Orthorhombic LaRh6In5 from first principles

The starting structure is a calculated one from the Alexandria database (agm006138285).

Method
r2SCAN: meta-GGA DFT (our DFT code), gave the structure
HSE06: hybrid DFT (our DFT code), at the r2SCAN geometry
PBEsol: plane-wave DFT (our DFT code), relaxed for itself
MACE-MPA-0: machine-learned potential, relaxed for itself

Computing times, on virtual CPUs of a shared AMD EPYC server
Method | k-points | One run
r2SCAN (our DFT code) | 8×8×5 | 1.8 min on 1 CPU
r2SCAN (VASP) | 8×8×5 | not given
PBEsol (our DFT code) | 8×8×5 | 82 s on 1 CPU
HSE06 (our DFT code) | 8×8×5 | 60 s on 16 CPUs
HISS (our DFT code) | 8×8×5 | 58 s on 16 CPUs
MACE-MPA-0 | n/a | under 1 s on 1 CPU
One run is the wall time to compute the 12-atom cell from scratch, at fixed geometry with those k-points, plus any analysis of its bands, orbitals and charges, which differs between methods.

HSE06 tends to make a metal's bands too wide and its moments too large, so a GGA is often nearer to measurement. The density of states is a broadened average over interpolated bands, and can be 20% or more from the value at the Fermi level itself.

Properties
Property | Method and value
Formation energy (eV/atom) | r2SCAN gives −0.549, PBEsol gives −0.472, MACE-MPA-0 gives −0.491
Volume per atom (Å³) | r2SCAN gives 17.47, PBEsol gives 17.12, MACE-MPA-0 gives 17.92
Bulk modulus (GPa) | PBEsol gives 154, MACE-MPA-0 gives 127
Density of states within 0.4 eV of E_F (states/eV per atom) | r2SCAN gives 0.37, HSE06 gives 0.28, PBEsol gives 0.40
Shear modulus (GPa) | PBEsol gives 48, MACE-MPA-0 gives 34
Debye temperature from elasticity (K) | PBEsol gives 275, MACE-MPA-0 gives 235
Highest phonon at Γ (cm⁻¹) | PBEsol gives 197, MACE-MPA-0 gives 180

It has no band gap in r2SCAN, and the states at the Fermi level are mainly Rh d. It has none in HSE06 or HISS either.

Stability
At 0 K, PBEsol finds no imaginary vibration at the zone centre.

Structure
data_LaRh6In5
_symmetry_space_group_name_H-M 'Cmmm'
_symmetry_Int_Tables_number 65
_cell_length_a 4.542
_cell_length_b 13.667
_cell_length_c 6.755
_cell_angle_alpha 90
_cell_angle_beta 90
_cell_angle_gamma 90
loop_
_atom_site_label
_atom_site_fract_x
_atom_site_fract_y
_atom_site_fract_z
Rh1 0 0.5 0.2692
Rh2 0 0.1716 0.2601
In1 0 0 0.5
In2 0 0.3293 0
In3 0 0.3342 0.5
La1 0 0 0